Monoclinic Ga4O4SSe from first principles

Ga4O4SSe was derived from Bi4O4SSe (C2/m; itself made from Bi2O2Se by substitution) by replacing Bi by Ga.

Method
The geometry is from PBEsol (VASP, 520 eV cutoff) under symmetry constraints. Values from the machine-learned potential MACE-MPA-0 follow a separate relaxation.

Computing times, on virtual CPUs of a shared server
Method | k-points | One run
PBEsol (VASP) | 9×9×4 | 3.9 min on 8 CPUs
MACE-MPA-0 | n/a | under 1 s on 1 CPU
One run is the wall time to compute the 10-atom cell from scratch, at fixed geometry with those k-points, plus any analysis of its bands, orbitals and charges, which differs between methods.

An atom moved by 0.8 Å as the cell relaxed, so its bonds may not be those that it was built with. The cell's proportions changed by 92% as it relaxed. A machine-learned potential finds that this structure, once disturbed, distorts and gains at least 56 meV per atom. The formation energy's elemental references include the S8 molecule.

Structure
{"space_group": "C2/m (No. 12)", "abc_angstrom": [11.512, 3.33, 7.538], "angles": [90, 109.08, 90], "sites": [["O", "4i", 0.2785, 0, 0.6381], ["O", "4i", 0.283, 0, 0.1426], ["S", "2c", 0, 0, 0.5], ["Se", "2a", 0, 0, 0], ["Ga", "4i", 0.6713, 0, 0.0877], ["Ga", "4i", 0.3358, 0, 0.4198]]}

Properties
Property | PBEsol | MACE-MPA-0
Band gap (eV) | 0.23 | n/a
Formation energy (eV/atom) | −1.320 | −1.361
Volume per atom (Å³) | 13.65 | 14.03
Bulk modulus (GPa) | n/a | 107

Stability
At 0 K, MACE-MPA-0 finds it unstable, with imaginary vibration at the zone centre (down to 131i cm⁻¹).